Relaxed structures: BaMgGe

In BaMgGe, a fraction x of the Mg atoms was replaced by Zn. Every composition used one cell of 12 atoms with 4 of these sites, and the atoms and the lattice relaxed.

BaMgGe (P4/nmm), relaxed in SG4 (VASP):
{"group": "P4/nmm", "origin": 2, "cell": {"a": 4.622, "c": 7.794}, "sites": [["Ba", "2c", 0.25, 0.25, 0.6601], ["Ge", "2c", 0.25, 0.25, 0.2089], ["Mg", "2a", 0.25, 0.75, 0]]}

BaMgGe (P4/nmm), relaxed in HSE12+SOC (our DFT code):
{"group": "P4/nmm", "origin": 2, "cell": {"a": 4.677, "c": 7.908}, "sites": [["Ba", "2c", 0.25, 0.25, 0.6651], ["Ge", "2c", 0.25, 0.25, 0.2059], ["Mg", "2a", 0.25, 0.75, 0]]}

Ba4Mg3ZnGe4 (I-42m), relaxed in PBEsol (our DFT code):
{"group": "I-42m", "cell": {"a": 6.487, "c": 15.454}, "sites": [["Ba", "8i", 0.245, 0.245, 0.8328], ["Ge", "8i", 0.2457, 0.2457, 0.1027], ["Mg", "2b", 0, 0, 0.5], ["Mg", "4c", 0, 0.5, 0], ["Zn", "2a", 0, 0, 0]]}

Ba4Mg3ZnGe4 (I-42m), relaxed in HSE06 (our DFT code):
{"group": "I-42m", "cell": {"a": 6.569, "c": 15.744}, "sites": [["Ba", "8i", 0.2451, 0.2451, 0.8348], ["Ge", "8i", 0.2469, 0.2469, 0.1015], ["Mg", "2b", 0, 0, 0.5], ["Mg", "4c", 0, 0.5, 0], ["Zn", "2a", 0, 0, 0]]}

Ba2MgZnGe2 (P-4m2), relaxed in r2SCAN (our DFT code):
{"group": "P-4m2", "cell": {"a": 4.587, "c": 7.83}, "sites": [["Ba", "2g", 0, 0.5, 0.3271], ["Ge", "2g", 0, 0.5, 0.8012], ["Mg", "1b", 0.5, 0.5, 0], ["Zn", "1a", 0, 0, 0]]}

Ba2MgZnGe2 (P-4m2), relaxed in PBEsol (our DFT code):
{"group": "P-4m2", "cell": {"a": 4.534, "c": 7.705}, "sites": [["Ba", "2g", 0, 0.5, 0.3291], ["Ge", "2g", 0, 0.5, 0.7978], ["Mg", "1b", 0.5, 0.5, 0], ["Zn", "1a", 0, 0, 0]]}

Ba2MgZnGe2 (P-4m2), relaxed in SG4 (VASP):
{"group": "P-4m2", "cell": {"a": 4.53, "c": 7.704}, "sites": [["Ba", "2g", 0, 0.5, 0.3297], ["Ge", "2g", 0, 0.5, 0.7982], ["Mg", "1b", 0.5, 0.5, 0], ["Zn", "1a", 0, 0, 0]]}

Ba2MgZnGe2 (P-4m2), relaxed in LDA (VASP):
{"group": "P-4m2", "cell": {"a": 4.485, "c": 7.609}, "sites": [["Ba", "2g", 0, 0.5, 0.3313], ["Ge", "2g", 0, 0.5, 0.7975], ["Mg", "1b", 0.5, 0.5, 0], ["Zn", "1a", 0, 0, 0]]}

Ba2MgZnGe2 (P-4m2), relaxed in HSE12+SOC (our DFT code):
{"group": "P-4m2", "cell": {"a": 4.597, "c": 7.849}, "sites": [["Ba", "2g", 0, 0.5, 0.3254], ["Ge", "2g", 0, 0.5, 0.7998], ["Mg", "1b", 0.5, 0.5, 0], ["Zn", "1a", 0, 0, 0]]}

Ba2MgZnGe2 (P-4m2), relaxed in HSE06 (our DFT code):
{"group": "P-4m2", "cell": {"a": 4.6, "c": 7.856}, "sites": [["Ba", "2g", 0, 0.5, 0.3255], ["Ge", "2g", 0, 0.5, 0.7997], ["Mg", "1b", 0.5, 0.5, 0], ["Zn", "1a", 0, 0, 0]]}

Ba4MgZn3Ge4 (I-42m), relaxed in PBEsol (our DFT code):
{"group": "I-42m", "cell": {"a": 6.392, "c": 15.2}, "sites": [["Ba", "8i", 0.2459, 0.2459, 0.6613], ["Ge", "8i", 0.2448, 0.2448, 0.4019], ["Mg", "2a", 0, 0, 0], ["Zn", "2b", 0, 0, 0.5], ["Zn", "4c", 0, 0.5, 0]]}

Ba4MgZn3Ge4 (I-42m), relaxed in HSE06 (our DFT code):
{"group": "I-42m", "cell": {"a": 6.479, "c": 15.553}, "sites": [["Ba", "8i", 0.2459, 0.2459, 0.6602], ["Ge", "8i", 0.2461, 0.2461, 0.402], ["Mg", "2a", 0, 0, 0], ["Zn", "2b", 0, 0, 0.5], ["Zn", "4c", 0, 0.5, 0]]}

BaZnGe (P4/nmm), relaxed in r2SCAN (our DFT code):
{"group": "P4/nmm", "origin": 2, "cell": {"a": 4.558, "c": 7.659}, "sites": [["Ba", "2c", 0.25, 0.25, 0.6866], ["Ge", "2c", 0.25, 0.25, 0.1879], ["Zn", "2a", 0.25, 0.75, 0]]}

BaZnGe (P4/nmm), relaxed in PBEsol (our DFT code):
{"group": "P4/nmm", "origin": 2, "cell": {"a": 4.501, "c": 7.536}, "sites": [["Ba", "2c", 0.25, 0.25, 0.6854], ["Ge", "2c", 0.25, 0.25, 0.1899], ["Zn", "2a", 0.25, 0.75, 0]]}

BaZnGe (P4/nmm), relaxed in SG4 (VASP):
{"group": "P4/nmm", "origin": 2, "cell": {"a": 4.493, "c": 7.545}, "sites": [["Ba", "2c", 0.25, 0.25, 0.6842], ["Ge", "2c", 0.25, 0.25, 0.1897], ["Zn", "2a", 0.25, 0.75, 0]]}

BaZnGe (P4/nmm), relaxed in LDA (VASP):
{"group": "P4/nmm", "origin": 2, "cell": {"a": 4.458, "c": 7.43}, "sites": [["Ba", "2c", 0.25, 0.25, 0.6834], ["Ge", "2c", 0.25, 0.25, 0.1905], ["Zn", "2a", 0.25, 0.75, 0]]}

BaZnGe (P4/nmm), relaxed in HSE12+SOC (our DFT code):
{"group": "P4/nmm", "origin": 2, "cell": {"a": 4.55, "c": 7.724}, "sites": [["Ba", "2c", 0.25, 0.25, 0.6847], ["Ge", "2c", 0.25, 0.25, 0.1917], ["Zn", "2a", 0.25, 0.75, 0]]}

BaZnGe (P4/nmm), relaxed in HSE06 (our DFT code):
{"group": "P4/nmm", "origin": 2, "cell": {"a": 4.559, "c": 7.722}, "sites": [["Ba", "2c", 0.25, 0.25, 0.6855], ["Ge", "2c", 0.25, 0.25, 0.1911], ["Zn", "2a", 0.25, 0.75, 0]]}
